RbKNaAgF6 (F-43m)

This crystal was built from K2NaCuF6 (Fm-3m) by replacing 50% of the K by Rb in an ordered pattern, then replacing Cu by Ag.

Method
Structure relaxed by r2SCAN in the program VASP. Relaxed separately: PBEsol (GPAW), the machine-learned potential SevenNet-0 and SOGGA (VASP).

Computing times, on virtual CPUs of a shared Intel Xeon server
Method | k-points | One run
r2SCAN (VASP) | 6×6×6 | not given
r2SCAN (GPAW) | 6×6×6 | 68 s on 8 CPUs
PBEsol (GPAW) | 6×6×6 | 80 s on 2 CPUs
SOGGA (VASP) | 6×6×6 | not given
HSE06 (VASP) | 4×4×4 | not given
HSEsol (VASP) | 4×4×4 | not given
SevenNet-0 | n/a | under 1 s on 1 CPU
One run is the wall time to compute the 10-atom cell from scratch, at fixed geometry with those k-points, plus any analysis of its bands, orbitals and charges, which differs between methods.

SOGGA is a GGA for solids, which keeps the gradient expansion to second order. The density of states is a broadened average over interpolated bands, and can be 20% or more from the value at the Fermi level itself.

Structure
The crystal is cubic (F-43m). Its primitive cell in POSCAR format:
RbKNaAgF6
1.0
0 4.2715 4.2715
4.2715 0 4.2715
4.2715 4.2715 0
F Na Rb K Ag
6 1 1 1 1
Direct
0.7429 0.2571 0.2571
0.2571 0.7429 0.7429
0.2571 0.7429 0.2571
0.7429 0.2571 0.7429
0.2571 0.2571 0.7429
0.7429 0.7429 0.2571
0 0 0
0.25 0.25 0.25
0.75 0.75 0.75
0.5 0.5 0.5

Properties
Formation energy (eV/atom): r2SCAN gives −2.314, PBEsol gives −2.085, SevenNet-0 gives −2.106, SOGGA gives −2.067
Volume per atom (Å³): r2SCAN gives 15.59, PBEsol gives 15.79, SevenNet-0 gives 16.70, SOGGA gives 15.72
Bulk modulus (GPa): SevenNet-0 gives 31
Density of states at E_F (states/eV per atom): r2SCAN gives 0.92, PBEsol gives 0.90, SOGGA gives 0.90
Highest phonon at Γ (cm⁻¹): PBEsol gives 470, SevenNet-0 gives 459

It has no band gap in r2SCAN, and the states at the Fermi level are mainly Ag d and F p.

Stability
At 0 K, PBEsol finds it unstable, with imaginary vibration at the zone centre (down to 34i cm⁻¹).